Relaxed structures: Nb4NiInC2

Films of Nb4NiInC2 with (11-20) faces were cut to different thicknesses. Each has the bulk's composition, and bare surfaces. Indices refer to the conventional cell of the ordered crystal (P-6m2). The in-plane lattice was held at the bulk's, and all atoms relaxed.

The (11-20) surface of Nb4NiInC2 (P-6m2), 4.7 Å film, relaxed in r2SCAN:
24
Lattice="13.6245 0 0 0 5.4414 0 0 0 16.1201" pbc="T T F"
Ni 0 3.048 6.357
In 6.812 1.085 6.485
C 3.006 4.468 6.531
C 10.619 4.468 6.531
Nb 1.741 0.676 6.697
Nb 11.883 0.676 6.697
Nb 4.37 2.895 6.772
Nb 9.255 2.895 6.772
C 3.062 1.761 8.06
C 10.562 1.761 8.06
Nb 1.789 3.457 8.06
Nb 11.836 3.457 8.06
In 6.812 3.935 8.06
Ni 0 5.104 8.06
Nb 4.253 5.42 8.06
Nb 9.372 5.42 8.06
Nb 4.37 2.895 9.348
Nb 9.255 2.895 9.348
Nb 1.741 0.676 9.423
Nb 11.883 0.676 9.423
In 6.812 1.085 9.635
C 3.006 4.468 9.589
C 10.619 4.468 9.589
Ni 0 3.048 9.763

The (11-20) surface of Nb4NiInC2 (P-6m2), 4.7 Å film, relaxed in PBEsol:
24
Lattice="13.5242 0 0 0 5.4063 0 0 0 16.1201" pbc="T T F"
Ni 0 3.329 6.309
In 6.762 1.037 6.505
C 2.96 4.417 6.54
C 10.564 4.417 6.54
Nb 1.756 0.671 6.605
Nb 11.768 0.671 6.605
Nb 4.253 2.792 6.778
Nb 9.271 2.792 6.778
C 2.927 1.685 8.06
C 10.597 1.685 8.06
Nb 1.694 3.427 8.06
Nb 11.83 3.427 8.06
In 6.762 3.81 8.06
Ni 0 5.293 8.06
Nb 4.193 5.353 8.06
Nb 9.332 5.353 8.06
Nb 4.253 2.792 9.342
Nb 9.271 2.792 9.342
Nb 1.756 0.671 9.515
Nb 11.768 0.671 9.515
In 6.762 1.037 9.615
C 2.96 4.417 9.58
C 10.564 4.417 9.58
Ni 0 3.329 9.811

The (11-20) surface of Nb4NiInC2 (P-6m2), 4.7 Å film, relaxed in r2SCAN+rVV10:
24
Lattice="13.5811 0 0 0 5.4293 0 0 0 16.1201" pbc="T T F"
Ni 0 3.094 6.343
In 6.791 1.069 6.493
C 2.987 4.454 6.529
C 10.594 4.454 6.529
Nb 1.737 0.675 6.677
Nb 11.844 0.675 6.677
Nb 4.347 2.874 6.774
Nb 9.234 2.874 6.774
C 3.032 1.749 8.06
C 10.549 1.749 8.06
Nb 1.762 3.447 8.06
Nb 11.819 3.447 8.06
In 6.791 3.909 8.06
Ni 0 5.136 8.06
Nb 4.236 5.404 8.06
Nb 9.345 5.404 8.06
Nb 4.347 2.874 9.346
Nb 9.234 2.874 9.346
Nb 1.737 0.675 9.443
Nb 11.844 0.675 9.443
In 6.791 1.069 9.627
C 2.987 4.454 9.591
C 10.594 4.454 9.591
Ni 0 3.094 9.777

The (11-20) surface of Nb4NiInC2 (P-6m2), 6.2 Å film, relaxed in r2SCAN:
32
Lattice="13.6245 0 0 0 5.4414 0 0 0 17.6802" pbc="T T F"
Nb 2.072 0.846 6.528
Nb 11.552 0.846 6.528
In 6.812 1.098 6.484
Nb 4.262 2.826 6.541
Nb 9.363 2.826 6.541
C 3.138 4.538 6.535
C 10.486 4.538 6.535
Ni 0 2.18 7.614
Ni 0 5.31 7.658
In 6.812 3.75 7.886
Nb 4.379 0.03 8.041
Nb 9.245 0.03 8.041
C 3.193 1.865 8.051
C 10.432 1.865 8.051
Nb 1.925 3.678 8.131
Nb 11.7 3.678 8.131
Nb 1.925 0.958 9.549
Nb 11.7 0.958 9.549
Nb 4.379 2.751 9.639
Nb 9.245 2.751 9.639
C 3.193 4.585 9.629
C 10.432 4.585 9.629
In 6.812 1.029 9.794
Ni 0 2.59 10.022
Ni 0 4.901 10.066
Nb 4.262 0.105 11.139
Nb 9.363 0.105 11.139
C 3.138 1.817 11.145
C 10.486 1.817 11.145
Nb 2.072 3.567 11.152
Nb 11.552 3.567 11.152
In 6.812 3.819 11.196

The (11-20) surface of Nb4NiInC2 (P-6m2), 6.2 Å film, relaxed in PBEsol:
32
Lattice="13.5242 0 0 0 5.4063 0 0 0 17.6802" pbc="T T F"
In 6.762 1.074 6.49
C 3.128 4.513 6.546
C 10.397 4.513 6.546
Nb 2.057 0.848 6.552
Nb 11.467 0.848 6.552
Nb 4.251 2.807 6.562
Nb 9.273 2.807 6.562
Ni 0 2.174 7.594
Ni 0 5.266 7.677
In 6.762 3.717 7.895
Nb 4.36 0.034 8.049
Nb 9.165 0.034 8.049
C 3.178 1.851 8.058
C 10.346 1.851 8.058
Nb 1.93 3.655 8.134
Nb 11.595 3.655 8.134
Nb 1.93 0.952 9.546
Nb 11.595 0.952 9.546
Nb 4.36 2.737 9.631
Nb 9.165 2.737 9.631
C 3.178 4.554 9.622
C 10.346 4.554 9.622
In 6.762 1.014 9.785
Ni 0 2.562 10.004
Ni 0 4.877 10.086
Nb 4.251 0.104 11.118
Nb 9.273 0.104 11.118
C 3.128 1.81 11.134
C 10.397 1.81 11.134
Nb 2.057 3.552 11.128
Nb 11.467 3.552 11.128
In 6.762 3.777 11.19

The (11-20) surface of Nb4NiInC2 (P-6m2), 6.2 Å film, relaxed in r2SCAN+rVV10:
32
Lattice="13.5811 0 0 0 5.4293 0 0 0 17.6802" pbc="T T F"
Nb 2.062 0.848 6.526
Nb 11.519 0.848 6.526
In 6.791 1.087 6.49
Nb 4.253 2.82 6.54
Nb 9.328 2.82 6.54
C 3.129 4.53 6.536
C 10.452 4.53 6.536
Ni 0 2.177 7.617
Ni 0 5.297 7.659
In 6.791 3.735 7.894
Nb 4.37 0.03 8.042
Nb 9.211 0.03 8.042
C 3.184 1.861 8.051
C 10.397 1.861 8.051
Nb 1.917 3.671 8.133
Nb 11.664 3.671 8.133
Nb 1.917 0.956 9.547
Nb 11.664 0.956 9.547
Nb 4.37 2.745 9.638
Nb 9.211 2.745 9.638
C 3.184 4.576 9.629
C 10.397 4.576 9.629
In 6.791 1.02 9.786
Ni 0 2.583 10.022
Ni 0 4.891 10.063
Nb 4.253 0.105 11.14
Nb 9.328 0.105 11.14
C 3.129 1.815 11.144
C 10.452 1.815 11.144
Nb 2.062 3.562 11.154
Nb 11.519 3.562 11.154
In 6.791 3.802 11.19

The (11-20) surface of Nb4NiInC2 (P-6m2), 7.8 Å film, relaxed in r2SCAN:
40
Lattice="13.6245 0 0 0 5.4414 0 0 0 19.2402" pbc="T T F"
In 6.812 1.026 6.433
Ni 0 3.464 6.448
C 2.988 4.476 6.51
C 10.636 4.476 6.51
Nb 4.219 2.833 6.558
Nb 9.405 2.833 6.558
Nb 1.822 0.777 6.651
Nb 11.803 0.777 6.651
In 6.812 3.687 7.83
Nb 4.311 5.382 7.946
Nb 9.314 5.382 7.946
C 3.126 1.795 8.01
C 10.498 1.795 8.01
Nb 1.794 3.516 8.066
Nb 11.831 3.516 8.066
Ni 0 0.069 8.157
Nb 2.052 0.825 9.62
In 6.812 0.822 9.62
Nb 11.573 0.825 9.62
Ni 0 2.334 9.62
Nb 4.333 2.667 9.62
Nb 9.292 2.667 9.62
C 3.181 4.446 9.62
C 10.443 4.446 9.62
Ni 0 0.069 11.083
C 3.126 1.795 11.23
C 10.498 1.795 11.23
Nb 1.794 3.516 11.174
Nb 11.831 3.516 11.174
Nb 4.311 5.382 11.294
Nb 9.314 5.382 11.294
In 6.812 3.687 11.41
Nb 1.822 0.777 12.589
Nb 11.803 0.777 12.589
Nb 4.219 2.833 12.683
Nb 9.405 2.833 12.683
C 2.988 4.476 12.731
C 10.636 4.476 12.731
In 6.812 1.026 12.808
Ni 0 3.464 12.793

The (11-20) surface of Nb4NiInC2 (P-6m2), 7.8 Å film, relaxed in PBEsol:
40
Lattice="13.5242 0 0 0 5.4063 0 0 0 19.2402" pbc="T T F"
In 6.762 1.005 6.445
Ni 0 3.403 6.498
C 2.986 4.459 6.528
C 10.538 4.459 6.528
Nb 4.215 2.815 6.574
Nb 9.31 2.815 6.574
Nb 1.785 0.772 6.695
Nb 11.739 0.772 6.695
In 6.762 3.652 7.849
C 3.125 1.782 8.013
C 10.399 1.782 8.013
Nb 4.296 5.361 7.964
Nb 9.228 5.361 7.964
Nb 1.826 3.505 8.08
Nb 11.698 3.505 8.08
Ni 0 0.016 8.229
Nb 2.05 0.834 9.62
In 6.762 0.823 9.62
Nb 11.475 0.834 9.62
Ni 0 2.347 9.62
Nb 4.323 2.651 9.62
Nb 9.201 2.651 9.62
C 3.178 4.43 9.62
C 10.346 4.43 9.62
Ni 0 0.016 11.011
C 3.125 1.782 11.227
C 10.399 1.782 11.227
Nb 1.826 3.505 11.16
Nb 11.698 3.505 11.16
Nb 4.296 5.361 11.277
Nb 9.228 5.361 11.277
In 6.762 3.652 11.391
Nb 1.785 0.772 12.545
Nb 11.739 0.772 12.545
Nb 4.215 2.815 12.666
Nb 9.31 2.815 12.666
Ni 0 3.403 12.743
C 2.986 4.459 12.712
C 10.538 4.459 12.712
In 6.762 1.005 12.796

The (11-20) surface of Nb4NiInC2 (P-6m2), 7.8 Å film, relaxed in r2SCAN+rVV10:
40
Lattice="13.5811 0 0 0 5.4293 0 0 0 19.2402" pbc="T T F"
In 6.791 1.018 6.442
Ni 0 3.462 6.449
C 2.978 4.468 6.512
C 10.603 4.468 6.512
Nb 4.21 2.825 6.556
Nb 9.371 2.825 6.556
Nb 1.81 0.779 6.654
Nb 11.771 0.779 6.654
In 6.791 3.669 7.847
Nb 4.302 5.371 7.949
Nb 9.279 5.371 7.949
C 3.119 1.792 8.011
C 10.462 1.792 8.011
Nb 1.787 3.509 8.07
Nb 11.794 3.509 8.07
Ni 0 0.065 8.169
Nb 2.045 0.823 9.62
In 6.791 0.819 9.62
Nb 11.536 0.823 9.62
Ni 0 2.332 9.62
Nb 4.327 2.661 9.62
Nb 9.254 2.661 9.62
C 3.173 4.436 9.62
C 10.408 4.436 9.62
Ni 0 0.065 11.071
C 3.119 1.792 11.229
C 10.462 1.792 11.229
Nb 1.787 3.509 11.171
Nb 11.794 3.509 11.171
Nb 4.302 5.371 11.291
Nb 9.279 5.371 11.291
In 6.791 3.669 11.393
Nb 1.81 0.779 12.587
Nb 11.771 0.779 12.587
Nb 4.21 2.825 12.684
Nb 9.371 2.825 12.684
C 2.978 4.468 12.728
C 10.603 4.468 12.728
In 6.791 1.018 12.798
Ni 0 3.462 12.792
